Relaxed structures: LiCaHSiO4

In LiCaHSiO4, every Si atom was replaced by Ge or Sn. Each began in the structure of LiCaHSiO4, and the atoms and the lattice relaxed within its symmetry.

LiCaHGeO4 (P21), held on the lattice of LiCaHSiO4, relaxed in PBEsol (VASP):
{"group": "P2_1", "cell": {"a": 5.303, "b": 6.598, "c": 5.335, "beta": 113.82}, "sites": [["Ca", "2a", 0, 0.9897, 0.9999], ["Ge", "2a", 0.3819, 0.2395, 0.6393], ["H", "2a", 0.4996, 0.4895, 0.9996], ["Li", "2a", 0.2061, 0.7398, 0.6196], ["O", "2a", 0.1523, 0.2396, 0.3018], ["O", "2a", 0.2666, 0.7397, 0.2885], ["O", "2a", 0.306, 0.4609, 0.7871], ["O", "2a", 0.3062, 0.0183, 0.7872]]}
